Relaxed structures: Fe2Co2Ge

The outermost plane of Fe on both faces of a (0001) film of Fe2Co2Ge was replaced by Mn, Ni or Ru. The film has 15 atoms in its cell. They relaxed, at the in-plane lattice that an earlier step gave it.

A (0001) film of Fe2Co2Ge, about 12 Å thick (on the ordered crystal's own axes), spin-polarized, relaxed in PBEsol (our DFT code):
15
Lattice="3.9532 0 0 -1.9766 3.4236 0 0 0 24.563" pbc="T T F"
Fe 0 0 6.69
Co 0 2.282 7.447
Ge 1.977 1.141 7.991
Co 0 0 9.012
Fe 0 2.282 9.841
Fe 1.977 1.141 10.595
Co 0 0 11.486
Ge 0 2.282 12.282
Co 1.977 1.141 13.077
Fe 0 0 13.968
Fe 0 2.282 14.722
Co 1.977 1.141 15.551
Ge 0 0 16.572
Co 0 2.282 17.116
Fe 1.977 1.141 17.873

A (0001) film of Fe2Co2Ge, about 12 Å thick (on the ordered crystal's own axes), spin-polarized, relaxed in GAM (VASP):
15
Lattice="3.9532 0 0 -1.9766 3.4236 0 0 0 24.563" pbc="T T F"
Fe 0 0 6.511
Co 0 2.282 7.314
Ge 1.977 1.141 7.943
Co 0 0 8.918
Fe 0 2.282 9.731
Fe 1.977 1.141 10.615
Co 0 0 11.435
Ge 0 2.282 12.282
Co 1.977 1.141 13.128
Fe 0 0 13.948
Fe 0 2.282 14.832
Co 1.977 1.141 15.645
Ge 0 0 16.62
Co 0 2.282 17.249
Fe 1.977 1.141 18.053

A (0001) film of Fe2Co2Ge, about 12 Å thick (on the ordered crystal's own axes), spin-polarized, relaxed in r2SCAN (our DFT code):
15
Lattice="3.9532 0 0 -1.9766 3.4236 0 0 0 24.563" pbc="T T F"
Fe 0 0 6.566
Co 0 2.282 7.353
Ge 1.977 1.141 7.877
Co 0 0 8.945
Fe 0 2.282 9.741
Fe 1.977 1.141 10.631
Co 0 0 11.43
Ge 0 2.282 12.282
Co 1.977 1.141 13.133
Fe 0 0 13.932
Fe 0 2.282 14.822
Co 1.977 1.141 15.618
Ge 0 0 16.686
Co 0 2.282 17.21
Fe 1.977 1.141 17.997

A (0001) film of Fe2Co2Ge, about 12 Å thick (on the ordered crystal's own axes), with Mn for the outermost Fe, spin-polarized, relaxed in PBEsol (our DFT code):
15
Lattice="3.9532 0 0 -1.9766 3.4236 0 0 0 24.1835" pbc="T T F"
Mn 0 0 6.361
Co 0 2.282 7.32
Ge 1.977 1.141 7.759
Co 0 0 8.855
Fe 0 2.282 9.651
Fe 1.977 1.141 10.412
Co 0 0 11.281
Ge 0 2.282 12.092
Co 1.977 1.141 12.903
Fe 0 0 13.771
Fe 0 2.282 14.533
Co 1.977 1.141 15.328
Ge 0 0 16.424
Co 0 2.282 16.863
Mn 1.977 1.141 17.822

A (0001) film of Fe2Co2Ge, about 12 Å thick (on the ordered crystal's own axes), with Mn for the outermost Fe, spin-polarized, relaxed in GAM (VASP):
15
Lattice="3.9532 0 0 -1.9766 3.4236 0 0 0 24.1835" pbc="T T F"
Mn 0 0 6.136
Co 0 2.282 7.17
Ge 1.977 1.141 7.759
Co 0 0 8.729
Fe 0 2.282 9.546
Fe 1.977 1.141 10.423
Co 0 0 11.247
Ge 0 2.282 12.092
Co 1.977 1.141 12.937
Fe 0 0 13.761
Fe 0 2.282 14.638
Co 1.977 1.141 15.455
Ge 0 0 16.424
Co 0 2.282 17.013
Mn 1.977 1.141 18.048

A (0001) film of Fe2Co2Ge, about 12 Å thick (on the ordered crystal's own axes), with Mn for the outermost Fe, spin-polarized, relaxed in r2SCAN (our DFT code):
15
Lattice="3.9532 0 0 -1.9766 3.4236 0 0 0 24.1835" pbc="T T F"
Mn 0 0 6.159
Co 0 2.282 7.211
Ge 1.977 1.141 7.646
Co 0 0 8.78
Fe 0 2.282 9.552
Fe 1.977 1.141 10.441
Co 0 0 11.237
Ge 0 2.282 12.092
Co 1.977 1.141 12.947
Fe 0 0 13.743
Fe 0 2.282 14.631
Co 1.977 1.141 15.404
Ge 0 0 16.537
Co 0 2.282 16.972
Mn 1.977 1.141 18.024

A (0001) film of Fe2Co2Ge, about 12 Å thick (on the ordered crystal's own axes), with Ni for the outermost Fe, spin-polarized, relaxed in PBEsol (our DFT code):
15
Lattice="3.9532 0 0 -1.9766 3.4236 0 0 0 24.1835" pbc="T T F"
Ni 0 0 6.49
Co 0 2.282 7.301
Ge 1.977 1.141 7.759
Co 0 0 8.849
Fe 0 2.282 9.645
Fe 1.977 1.141 10.407
Co 0 0 11.293
Ge 0 2.282 12.092
Co 1.977 1.141 12.89
Fe 0 0 13.777
Fe 0 2.282 14.538
Co 1.977 1.141 15.335
Ge 0 0 16.425
Co 0 2.282 16.883
Ni 1.977 1.141 17.694

A (0001) film of Fe2Co2Ge, about 12 Å thick (on the ordered crystal's own axes), with Ni for the outermost Fe, spin-polarized, relaxed in GAM (VASP):
15
Lattice="3.9532 0 0 -1.9766 3.4236 0 0 0 24.1835" pbc="T T F"
Ni 0 0 6.329
Co 0 2.282 7.122
Ge 1.977 1.141 7.761
Co 0 0 8.739
Fe 0 2.282 9.531
Fe 1.977 1.141 10.423
Co 0 0 11.251
Ge 0 2.282 12.092
Co 1.977 1.141 12.932
Fe 0 0 13.761
Fe 0 2.282 14.653
Co 1.977 1.141 15.445
Ge 0 0 16.423
Co 0 2.282 17.061
Ni 1.977 1.141 17.855

A (0001) film of Fe2Co2Ge, about 12 Å thick (on the ordered crystal's own axes), with Ni for the outermost Fe, spin-polarized, relaxed in r2SCAN (our DFT code):
15
Lattice="3.9532 0 0 -1.9766 3.4236 0 0 0 24.1835" pbc="T T F"
Ni 0 0 6.368
Co 0 2.282 7.17
Ge 1.977 1.141 7.697
Co 0 0 8.756
Fe 0 2.282 9.533
Fe 1.977 1.141 10.44
Co 0 0 11.247
Ge 0 2.282 12.092
Co 1.977 1.141 12.936
Fe 0 0 13.743
Fe 0 2.282 14.651
Co 1.977 1.141 15.428
Ge 0 0 16.487
Co 0 2.282 17.013
Ni 1.977 1.141 17.815

A (0001) film of Fe2Co2Ge, about 12 Å thick (on the ordered crystal's own axes), with Ru for the outermost Fe, spin-polarized, relaxed in PBEsol (our DFT code):
15
Lattice="3.9532 0 0 -1.9766 3.4236 0 0 0 24.1835" pbc="T T F"
Ru 0 0 6.382
Co 0 2.282 7.189
Ge 1.977 1.141 7.822
Co 0 0 8.829
Fe 0 2.282 9.645
Fe 1.977 1.141 10.404
Co 0 0 11.299
Ge 0 2.282 12.092
Co 1.977 1.141 12.885
Fe 0 0 13.779
Fe 0 2.282 14.539
Co 1.977 1.141 15.354
Ge 0 0 16.362
Co 0 2.282 16.994
Ru 1.977 1.141 17.801

A (0001) film of Fe2Co2Ge, about 12 Å thick (on the ordered crystal's own axes), with Ru for the outermost Fe, spin-polarized, relaxed in GAM (VASP):
15
Lattice="3.9532 0 0 -1.9766 3.4236 0 0 0 24.1835" pbc="T T F"
Ru 0 0 6.177
Co 0 2.282 7.093
Ge 1.977 1.141 7.766
Co 0 0 8.712
Fe 0 2.282 9.548
Fe 1.977 1.141 10.424
Co 0 0 11.244
Ge 0 2.282 12.092
Co 1.977 1.141 12.939
Fe 0 0 13.76
Fe 0 2.282 14.635
Co 1.977 1.141 15.471
Ge 0 0 16.417
Co 0 2.282 17.09
Ru 1.977 1.141 18.007

A (0001) film of Fe2Co2Ge, about 12 Å thick (on the ordered crystal's own axes), with Ru for the outermost Fe, spin-polarized, relaxed in r2SCAN (our DFT code):
15
Lattice="3.9532 0 0 -1.9766 3.4236 0 0 0 24.1835" pbc="T T F"
Ru 0 0 6.243
Co 0 2.282 7.082
Ge 1.977 1.141 7.73
Co 0 0 8.736
Fe 0 2.282 9.551
Fe 1.977 1.141 10.432
Co 0 0 11.237
Ge 0 2.282 12.092
Co 1.977 1.141 12.946
Fe 0 0 13.752
Fe 0 2.282 14.632
Co 1.977 1.141 15.448
Ge 0 0 16.453
Co 0 2.282 17.101
Ru 1.977 1.141 17.94
